Relaxed structures: CdHg2Zn2Te5

One point defect at a time was put into CdHg2Zn2Te5: Zn vacancy (site 1 of 2); Te vacancy (next to 4 Zn); Hg interstitial. The perfect cell has 30 atoms. Its lattice was held, and the atoms relaxed.

A neutral Zn vacancy (site 1 of 2) in CdHg2Zn2Te5 (Imm2), 30-atom cell, relaxed in PBEsol:
29
Lattice="4.4735 4.4701 0 4.4735 -8.9401 0 -2.2367 -2.235 -15.8526" pbc="T T T"
Te 4.473 -6.705 -14.385
Te -0.002 -2.244 -14.372
Te 4.476 -2.226 -14.372
Hg 4.452 -4.473 -12.665
Hg 0.022 0.003 -12.665
Hg 0 -4.47 -12.625
Te 2.237 -8.94 -10.971
Te 2.242 -4.447 -10.924
Te 2.231 -0.023 -10.924
Hg 2.121 -6.726 -9.224
Hg 2.352 2.256 -9.224
Hg 2.237 -2.235 -9.108
Te 4.473 -6.705 -7.646
Te -0.006 -2.372 -7.44
Te 4.479 -2.098 -7.44
Zn 4.449 -4.438 -6.216
Zn 0.025 -0.032 -6.216
Te 2.176 -4.47 -4.896
Te 2.297 0 -4.896
Te 6.71 -4.47 -4.783
Zn 2.237 -2.235 -3.469
Zn 6.709 -2.176 -3.406
Zn 2.238 2.176 -3.406
Te 4.473 -6.705 -1.934
Te 4.464 -2.229 -1.947
Te 4.483 2.229 -1.947
Cd 4.47 -4.461 -0.242
Cd 0.003 -0.009 -0.242
Cd 4.473 0 -0.232

A neutral Te vacancy (next to 4 Zn) in CdHg2Zn2Te5 (Imm2), 30-atom cell, relaxed in PBEsol:
29
Lattice="4.4735 4.4701 0 4.4735 -8.9401 0 -2.2367 -2.235 -15.8526" pbc="T T T"
Te 4.538 -6.713 -14.399
Te 4.497 -2.217 -14.402
Te 0.024 -2.229 -14.278
Hg 4.495 -4.468 -12.699
Hg 4.493 -8.881 -12.591
Hg -0.101 -4.513 -12.601
Te 2.209 -8.835 -10.975
Te 2.227 -4.487 -11.044
Te 2.202 -0.062 -10.877
Hg 6.741 -6.615 -9.35
Hg 2.124 -6.601 -9.194
Hg 2.187 -2.416 -9.182
Te 4.47 -6.666 -7.669
Te -0.103 -2.371 -7.534
Te 4.384 -2.128 -7.476
Zn 2.897 0.006 -6.406
Zn 0.431 -0.029 -6.316
Zn 4.519 -4.456 -6.201
Te 2.193 -4.525 -4.952
Te 6.934 -4.386 -4.929
Zn 6.835 -2.184 -3.477
Zn 6.793 -6.133 -3.068
Zn 2.388 -2.84 -3.076
Te 4.547 -6.705 -1.907
Te 4.609 -2.211 -1.912
Te 4.575 2.223 -1.878
Cd 4.522 -4.45 -0.186
Cd 0.115 0.012 -0.163
Cd 4.439 -0.019 -0.138

A neutral Hg interstitial in CdHg2Zn2Te5 (Imm2), 30-atom cell, relaxed in PBEsol:
31
Lattice="4.4735 4.4701 0 4.4735 -8.9401 0 -2.2367 -2.235 -15.8526" pbc="T T T"
Te 4.542 -6.708 -14.396
Te 0.043 -2.257 -14.401
Te 4.56 -2.242 -14.41
Hg 0.101 -4.493 -12.737
Hg 4.515 -4.378 -12.673
Hg 0.219 -0.097 -12.7
Te 2.353 -8.914 -10.96
Hg 4.553 -6.702 -10.94
Te 2.213 -4.383 -10.942
Te 2.453 -0.066 -10.937
Hg 2.199 -6.646 -9.178
Hg 2.278 -2.223 -9.207
Hg 2.388 2.238 -9.183
Te 4.531 -6.706 -7.48
Te 4.498 -2.255 -7.494
Te 0.083 -2.221 -7.486
Zn 4.549 -4.497 -6.073
Zn 0.052 0.025 -6.071
Zn 4.536 -0.008 -6.103
Te 2.295 -4.467 -4.683
Te 6.774 -4.472 -4.656
Te 2.306 -0.008 -4.681
Zn 2.301 -2.239 -3.254
Zn 6.76 -2.228 -3.258
Zn 2.321 2.224 -3.257
Te 4.541 -6.71 -1.887
Te 4.532 -2.24 -1.841
Te 4.548 2.228 -1.837
Cd 4.581 -4.501 -0.211
Cd 0.025 0.021 -0.212
Cd 4.531 -0.008 -0.177
